Relaxed structures: BaSrSeSO8

Biaxial strain was applied to BaSrSeSO8 in the (10-10) plane. Positive strain is tensile. The atoms and the rest of the lattice relaxed, so that the only stress is the imposed one.

BaSrSeSO8 (P3m1), -1% biaxial strain in the (10-10) plane, relaxed in r2SCAN (our DFT code):
{"group": "Cm", "cell": {"a": 9.715, "b": 5.487, "c": 7.955, "beta": 90.58}, "sites": [["Ba", "2a", 0.4893, 0.5, 0.0026], ["O", "2a", 0.1673, 0, 0.7318], ["O", "2a", 0.1757, 0.5, 0.0301], ["O", "2a", 0.312, 0.5, 0.2855], ["O", "2a", 0.3478, 0, 0.9905], ["O", "4b", 0.0961, 0.2798, 0.2743], ["O", "4b", 0.4051, 0.2442, 0.7099], ["S", "2a", 0.17, 0.5, 0.215], ["Se", "2a", 0.3309, 0, 0.7854], ["Sr", "2a", 0.0046, 0, 0.4907]]}

BaSrSeSO8 (P3m1), -1% biaxial strain in the (10-10) plane, relaxed in PBEsol (our DFT code):
{"group": "Cm", "cell": {"a": 9.695, "b": 5.467, "c": 7.905, "beta": 90.61}, "sites": [["Ba", "2a", 0.4825, 0.5, 0.0026], ["O", "2a", 0.1641, 0, 0.7383], ["O", "2a", 0.1821, 0.5, 0.0282], ["O", "2a", 0.3122, 0.5, 0.2914], ["O", "2a", 0.3552, 0, 0.9922], ["O", "4b", 0.0948, 0.2779, 0.2716], ["O", "4b", 0.4029, 0.2473, 0.7065], ["S", "2a", 0.1708, 0.5, 0.2147], ["Se", "2a", 0.3307, 0, 0.7857], ["Sr", "2a", 0.0071, 0, 0.4908]]}

BaSrSeSO8 (P3m1), -0.5% biaxial strain in the (10-10) plane, relaxed in r2SCAN (our DFT code):
{"group": "Cm", "cell": {"a": 9.662, "b": 5.514, "c": 7.995, "beta": 90.31}, "sites": [["Ba", "2a", 0.4901, 0.5, 0.0025], ["O", "2a", 0.1681, 0, 0.7295], ["O", "2a", 0.1758, 0.5, 0.0314], ["O", "2a", 0.3114, 0.5, 0.2859], ["O", "2a", 0.3458, 0, 0.9893], ["O", "4b", 0.0944, 0.2808, 0.2742], ["O", "4b", 0.4075, 0.2433, 0.711], ["S", "2a", 0.1689, 0.5, 0.2154], ["Se", "2a", 0.3319, 0, 0.785], ["Sr", "2a", 0.0043, 0, 0.4906]]}

BaSrSeSO8 (P3m1), -0.5% biaxial strain in the (10-10) plane, relaxed in PBEsol (our DFT code):
{"group": "Cm", "cell": {"a": 9.645, "b": 5.495, "c": 7.945, "beta": 90.37}, "sites": [["Ba", "2a", 0.4828, 0.5, 0.0024], ["O", "2a", 0.1647, 0, 0.7367], ["O", "2a", 0.1824, 0.5, 0.0297], ["O", "2a", 0.3116, 0.5, 0.2921], ["O", "2a", 0.354, 0, 0.9909], ["O", "4b", 0.0931, 0.2788, 0.2714], ["O", "4b", 0.4049, 0.2464, 0.7072], ["S", "2a", 0.1699, 0.5, 0.2152], ["Se", "2a", 0.3317, 0, 0.7852], ["Sr", "2a", 0.0069, 0, 0.4906]]}

BaSrSeSO8 (P3m1), +0.5% biaxial strain in the (10-10) plane, relaxed in r2SCAN (our DFT code):
{"group": "Cm", "cell": {"a": 9.552, "b": 5.57, "c": 8.076, "beta": 90.29}, "sites": [["Ba", "2a", 0.4945, 0.5, 0.9978], ["O", "2a", 0.171, 0, 0.2786], ["O", "2a", 0.1734, 0.5, 0.966], ["O", "2a", 0.3106, 0.5, 0.7156], ["O", "2a", 0.338, 0, 0.013], ["O", "4b", 0.0912, 0.2826, 0.7249], ["O", "4b", 0.4137, 0.2412, 0.2851], ["S", "2a", 0.1665, 0.5, 0.7837], ["Se", "2a", 0.3341, 0, 0.2158], ["Sr", "2a", 0.0023, 0, 0.5095]]}

BaSrSeSO8 (P3m1), +0.5% biaxial strain in the (10-10) plane, relaxed in PBEsol (our DFT code):
{"group": "Cm", "cell": {"a": 9.546, "b": 5.55, "c": 8.025, "beta": 90.13}, "sites": [["Ba", "2a", 0.4843, 0.5, 0.9979], ["O", "2a", 0.166, 0, 0.2674], ["O", "2a", 0.1827, 0.5, 0.9674], ["O", "2a", 0.3103, 0.5, 0.7069], ["O", "2a", 0.3506, 0, 0.0116], ["O", "4b", 0.0899, 0.2806, 0.7287], ["O", "4b", 0.4092, 0.2445, 0.2911], ["S", "2a", 0.1679, 0.5, 0.7836], ["Se", "2a", 0.3336, 0, 0.2158], ["Sr", "2a", 0.0062, 0, 0.5097]]}

BaSrSeSO8 (P3m1), +1% biaxial strain in the (10-10) plane, relaxed in r2SCAN (our DFT code):
{"group": "Cm", "cell": {"a": 9.5, "b": 5.597, "c": 8.117, "beta": 90.59}, "sites": [["Ba", "2a", 0.005, 0, 0.0022], ["O", "2a", 0.164, 0.5, 0.9854], ["O", "2a", 0.1902, 0, 0.2856], ["O", "2a", 0.326, 0, 0.0355], ["O", "2a", 0.328, 0.5, 0.7191], ["O", "4b", 0.084, 0.2596, 0.7158], ["O", "4b", 0.4107, 0.2166, 0.2749], ["S", "2a", 0.3345, 0, 0.2169], ["Se", "2a", 0.1649, 0.5, 0.7835], ["Sr", "2a", 0.498, 0.5, 0.4905]]}

BaSrSeSO8 (P3m1), +1% biaxial strain in the (10-10) plane, relaxed in PBEsol (our DFT code):
{"group": "Cm", "cell": {"a": 9.496, "b": 5.578, "c": 8.065, "beta": 90.41}, "sites": [["Ba", "2a", 0.0145, 0, 0.0019], ["O", "2a", 0.1518, 0.5, 0.9872], ["O", "2a", 0.1903, 0, 0.2935], ["O", "2a", 0.3173, 0, 0.0341], ["O", "2a", 0.3332, 0.5, 0.73], ["O", "4b", 0.0883, 0.2565, 0.71], ["O", "4b", 0.4117, 0.2185, 0.2714], ["S", "2a", 0.3331, 0, 0.2169], ["Se", "2a", 0.1654, 0.5, 0.7836], ["Sr", "2a", 0.4943, 0.5, 0.4901]]}

BaSrSeSO8 (P3m1), +1% biaxial strain in the (10-10) plane, other dimensions held, relaxed in r2SCAN (our DFT code):
{"group": "Cm", "cell": {"a": 9.599, "b": 5.597, "c": 8.117, "beta": 90.0}, "sites": [["Ba", "2a", 0.4905, 0.5, 0.9977], ["O", "2a", 0.1777, 0.5, 0.0161], ["O", "2a", 0.1875, 0, 0.7291], ["O", "2a", 0.3226, 0.5, 0.2959], ["O", "2a", 0.3441, 0, 0.9636], ["O", "4b", 0.0806, 0.2601, 0.2777], ["O", "4b", 0.4058, 0.2169, 0.7166], ["S", "2a", 0.3358, 0, 0.7823], ["Se", "2a", 0.1651, 0.5, 0.2174], ["Sr", "2a", 0.004, 0, 0.5093]]}

BaSrSeSO8 (P3m1), +1% biaxial strain in the (10-10) plane, other dimensions held, relaxed in PBEsol (VASP):
{"group": "Cm", "cell": {"a": 9.572, "b": 5.581, "c": 8.063, "beta": 90.0}, "sites": [["Ba", "2a", 0.0171, 0, 0.9982], ["O", "2a", 0.147, 0.5, 0.0121], ["O", "2a", 0.1907, 0, 0.7055], ["O", "2a", 0.3162, 0, 0.9656], ["O", "2a", 0.3348, 0.5, 0.266], ["O", "4b", 0.0911, 0.2551, 0.292], ["O", "4b", 0.4101, 0.218, 0.7293], ["S", "2a", 0.3321, 0, 0.7831], ["Se", "2a", 0.1661, 0.5, 0.2163], ["Sr", "2a", 0.4934, 0.5, 0.5105]]}
